Relaxed structures: Hf3ZrSe5Te3

In Hf3ZrSe5Te3, one Hf atom in 6 (next to 4 Se and 2 Te) was replaced by Ti or Nb. All runs used one cell of 24 atoms, in which the atoms and the lattice relaxed.

Hf3ZrSe5Te3 (P1), relaxed in r2SCAN+D3(BJ) (our DFT code):
24
Lattice="-1.595 -3.8181 6.4514 1.5995 -3.8336 -6.4595 13.4491 1.9053 0.08" pbc="T T T"
Hf 1.671 -3.834 -6.401
Te 12.831 -1.926 -4.565
Se 9.101 -1.922 -3.416
Te 5.581 -3.832 -3.16
Hf 0.898 -5.742 -3.108
Hf 0.895 -1.916 -3.103
Se 2.098 -3.829 -1.697
Hf 7.095 -1.918 -1.654
Se 12.308 -3.835 -1.285
Se 12.306 -0.009 -1.281
Te 8.623 -3.832 -0.166
Te 8.621 -0.006 -0.162
Se 5.101 -5.741 0.105
Hf 0.074 -3.827 0.054
Se 5.099 -1.915 0.11
Se 1.254 -5.738 1.521
Se 1.252 -1.913 1.525
Zr 6.306 -3.828 1.573
Zr 6.303 -0.002 1.577
Te 11.233 -1.918 1.891
Se 7.504 -1.914 3.039
Te 3.984 -3.824 3.295
Se 0.501 -3.822 4.758
Hf 5.498 -1.91 4.801

Hf3ZrSe5Te3 (P1), relaxed in rVV10 (our DFT code):
24
Lattice="-1.6066 -3.8548 6.5199 1.6126 -3.8759 -6.531 13.4226 1.9224 0.0493" pbc="T T T"
Hf 1.678 -3.878 -6.474
Te 12.781 -1.951 -4.642
Se 9.129 -1.945 -3.469
Te 5.547 -3.873 -3.219
Hf 0.91 -5.799 -3.141
Hf 0.907 -1.934 -3.135
Se 2.135 -3.871 -1.709
Hf 7.086 -1.941 -1.692
Se 12.249 -3.876 -1.336
Se 12.246 -0.011 -1.331
Te 8.642 -3.873 -0.185
Te 8.639 -0.008 -0.18
Se 5.058 -5.801 0.087
Hf 0.069 -3.867 0.052
Se 5.055 -1.936 0.092
Se 1.28 -5.797 1.537
Se 1.277 -1.932 1.543
Zr 6.293 -3.868 1.57
Zr 6.29 -0.003 1.575
Te 11.172 -1.941 1.883
Se 7.52 -1.934 3.056
Te 3.938 -3.862 3.307
Se 0.525 -3.86 4.817
Hf 5.477 -1.93 4.834

Hf3ZrSe5Te3 (P1), relaxed in vdW-DF3-opt1 (Quantum ESPRESSO):
24
Lattice="-1.57 -3.7714 6.373 1.5756 -3.793 -6.3845 13.2352 1.8815 0.078" pbc="T T T"
Hf 1.646 -3.796 -6.332
Te 12.58 -1.911 -4.527
Se 9.004 -1.903 -3.363
Hf 0.884 -5.673 -3.075
Te 5.451 -3.788 -3.132
Hf 0.881 -1.891 -3.07
Se 2.105 -3.789 -1.676
Hf 6.986 -1.901 -1.634
Se 12.07 -3.792 -1.284
Se 12.067 -0.01 -1.278
Te 8.535 -3.789 -0.152
Te 8.532 -0.007 -0.146
Hf 0.073 -3.785 0.047
Se 4.98 -5.676 0.1
Se 4.977 -1.894 0.106
Se 1.272 -5.672 1.504
Se 1.269 -1.89 1.51
Zr 6.21 -3.783 1.553
Zr 6.207 -0.001 1.558
Te 11.007 -1.9 1.852
Se 7.431 -1.892 3.016
Te 3.878 -3.777 3.246
Se 0.532 -3.778 4.702
Hf 5.413 -1.89 4.745

Hf3ZrSe5Te3 (P1), relaxed in HSE06+D3(BJ) (our DFT code):
24
Lattice="-1.5816 -3.7678 6.3363 1.5792 -3.7683 -6.3372 12.9197 1.8882 -0.0196" pbc="T T T"
Hf 1.628 -3.771 -6.299
Te 12.277 -1.881 -4.586
Se 8.856 -1.883 -3.382
Te 5.318 -3.763 -3.152
Hf 0.887 -5.649 -3.059
Hf 0.888 -1.88 -3.059
Hf 6.826 -1.886 -1.656
Se 2.102 -3.768 -1.648
Se 11.733 -3.764 -1.391
Se 11.734 0.004 -1.39
Te 8.357 -3.764 -0.179
Te 8.358 0.004 -0.178
Hf 0.048 -3.771 0.037
Se 4.814 -5.649 0.067
Se 4.816 -1.881 0.068
Se 1.263 -5.652 1.487
Zr 6.051 -3.765 1.514
Se 1.264 -1.884 1.488
Zr 6.052 0.003 1.515
Te 10.697 -1.881 1.751
Se 7.275 -1.882 2.955
Te 3.738 -3.763 3.184
Se 0.522 -3.768 4.689
Hf 5.246 -1.886 4.68

Ti substituting for Hf (next to 4 Se and 2 Te) in Hf3ZrSe5Te3 (P1), 1 in 6, relaxed in r2SCAN+D3(BJ) (our DFT code):
24
Lattice="-1.5949 -3.7944 6.4175 1.6002 -3.8106 -6.4258 13.3827 1.8922 0.0631" pbc="T T T"
Te 12.788 -1.873 -4.534
Se 9.079 -1.91 -3.385
Hf 0.925 -5.709 -3.084
Te 5.544 -3.805 -3.143
Ti 0.883 -1.912 -3.144
Se 2.076 -3.751 -1.732
Hf 7.068 -1.906 -1.636
Se 12.243 -3.814 -1.32
Se 12.259 -0.01 -1.337
Te 8.595 -3.81 -0.149
Te 8.598 -0.005 -0.143
Hf 0.081 -3.789 0.022
Hf 0.081 -0.014 0.024
Se 5.057 -5.707 0.106
Se 5.06 -1.902 0.108
Se 1.267 -1.902 1.503
Se 1.187 -5.704 1.563
Zr 6.271 -3.806 1.57
Zr 6.271 -0.001 1.575
Te 11.191 -1.946 1.886
Se 7.477 -1.903 3.039
Te 3.945 -3.803 3.279
Se 0.477 -3.851 4.692
Hf 5.465 -1.9 4.78

Ti substituting for Hf (next to 4 Se and 2 Te) in Hf3ZrSe5Te3 (P1), 1 in 6, relaxed in rVV10 (our DFT code):
24
Lattice="-1.6057 -3.8287 6.472 1.612 -3.8496 -6.4828 13.4064 1.9087 0.0466" pbc="T T T"
Te 12.788 -1.894 -4.576
Se 9.134 -1.929 -3.425
Te 5.529 -3.843 -3.187
Ti 0.917 -1.917 -3.224
Hf 0.945 -5.757 -3.083
Se 2.118 -3.792 -1.727
Hf 7.084 -1.926 -1.661
Se 12.232 -3.852 -1.364
Se 12.224 -0.014 -1.353
Te 8.644 -3.848 -0.16
Te 8.646 -0.006 -0.15
Hf 0.072 -3.809 0.01
Hf 0.065 -0.037 0.013
Se 5.032 -5.763 0.092
Se 5.035 -1.92 0.096
Se 1.295 -1.919 1.513
Se 1.22 -5.759 1.582
Zr 6.28 -3.843 1.573
Zr 6.281 -0.001 1.577
Te 11.179 -1.977 1.899
Se 7.52 -1.923 3.056
Te 3.918 -3.84 3.288
Se 0.505 -3.89 4.749
Hf 5.469 -1.917 4.81

Ti substituting for Hf (next to 4 Se and 2 Te) in Hf3ZrSe5Te3 (P1), 1 in 6, relaxed in vdW-DF3-opt1 (Quantum ESPRESSO):
24
Lattice="-1.5695 -3.743 6.3287 1.5729 -3.7646 -6.3407 13.1966 1.8712 0.0718" pbc="T T T"
Te 12.56 -1.855 -4.47
Se 8.997 -1.884 -3.332
Te 5.422 -3.754 -3.11
Ti 0.879 -1.859 -3.116
Hf 0.908 -5.621 -3.029
Se 2.087 -3.708 -1.699
Hf 6.973 -1.881 -1.612
Se 12.028 -3.757 -1.31
Se 12.034 -0.007 -1.306
Te 8.522 -3.762 -0.135
Te 8.527 -0.004 -0.126
Hf 0.082 -3.736 0.016
Hf 0.071 -0.028 0.023
Se 4.943 -5.633 0.096
Se 4.946 -1.875 0.101
Se 1.29 -1.874 1.486
Se 1.204 -5.63 1.558
Zr 6.183 -3.755 1.551
Zr 6.187 0 1.557
Te 10.989 -1.936 1.864
Se 7.422 -1.878 3.004
Te 3.847 -3.752 3.224
Se 0.509 -3.811 4.632
Hf 5.394 -1.872 4.719

Ti substituting for Hf (next to 4 Se and 2 Te) in Hf3ZrSe5Te3 (P1), 1 in 6, relaxed in HSE06+D3(BJ) (our DFT code):
24
Lattice="-1.5747 -3.7442 6.303 1.574 -3.7464 -6.3045 12.859 1.8739 -0.0221" pbc="T T T"
Te 12.246 -1.83 -4.537
Se 8.834 -1.867 -3.352
Te 5.28 -3.742 -3.13
Ti 0.859 -1.865 -3.083
Hf 0.91 -5.618 -3.036
Se 2.076 -3.683 -1.686
Hf 6.797 -1.87 -1.629
Se 11.678 -3.743 -1.407
Se 11.7 -0.002 -1.438
Te 8.326 -3.746 -0.164
Te 8.342 -0.001 -0.154
Hf 0.064 -3.739 0.008
Hf 0.059 -0.01 0.016
Se 4.768 -5.619 0.077
Se 4.783 -1.865 0.07
Se 1.187 -5.619 1.545
Zr 6.018 -3.752 1.516
Se 1.28 -1.872 1.466
Zr 6.028 0.008 1.512
Te 10.668 -1.921 1.772
Se 7.25 -1.875 2.961
Te 3.705 -3.746 3.17
Se 0.502 -3.812 4.612
Hf 5.222 -1.868 4.654

Nb substituting for Hf (next to 4 Se and 2 Te) in Hf3ZrSe5Te3 (P1), 1 in 6, spin-polarized, relaxed in r2SCAN+D3(BJ) (our DFT code):
24
Lattice="-1.5895 -3.7884 6.4078 1.593 -3.804 -6.4162 13.4055 1.8921 0.0817" pbc="T T T"
Te 12.785 -1.899 -4.534
Se 9.089 -1.905 -3.368
Hf 0.921 -5.699 -3.085
Te 5.547 -3.797 -3.131
Nb 0.845 -1.903 -3.133
Se 2.104 -3.766 -1.7
Hf 7.076 -1.903 -1.627
Se 12.255 -3.802 -1.299
Se 12.248 -0.009 -1.307
Te 8.608 -3.803 -0.138
Te 8.606 -0.003 -0.135
Hf 0.089 -3.795 0.023
Hf 0.085 -0.004 0.027
Se 5.067 -5.696 0.113
Se 5.068 -1.898 0.118
Se 1.233 -5.694 1.539
Se 1.268 -1.898 1.503
Zr 6.281 -3.797 1.577
Zr 6.283 -0.001 1.582
Te 11.192 -1.913 1.879
Se 7.496 -1.899 3.045
Te 3.955 -3.795 3.281
Se 0.513 -3.823 4.712
Hf 5.479 -1.894 4.784

Nb substituting for Hf (next to 4 Se and 2 Te) in Hf3ZrSe5Te3 (P1), 1 in 6, spin-polarized, relaxed in rVV10 (our DFT code):
24
Lattice="-1.6052 -3.8227 6.4521 1.6069 -3.8387 -6.4613 13.4349 1.9124 0.0587" pbc="T T T"
Hf 1.684 -3.842 -6.431
Te 12.786 -1.913 -4.58
Se 9.152 -1.924 -3.406
Te 5.532 -3.829 -3.18
Hf 0.94 -5.752 -3.099
Nb 0.851 -1.921 -3.147
Se 2.147 -3.794 -1.703
Hf 7.095 -1.915 -1.654
Se 12.246 -3.834 -1.34
Se 12.236 -0.006 -1.344
Te 8.658 -0.002 -0.152
Te 8.661 -3.836 -0.149
Hf 0.081 -3.831 0.025
Se 5.04 -5.743 0.095
Se 5.043 -1.917 0.1
Se 1.301 -1.915 1.519
Se 1.262 -5.744 1.557
Zr 6.294 -3.83 1.568
Zr 6.293 0 1.583
Te 11.179 -1.928 1.877
Se 7.543 -1.911 3.052
Te 3.926 -3.828 3.282
Se 0.543 -3.863 4.754
Hf 5.48 -1.913 4.801
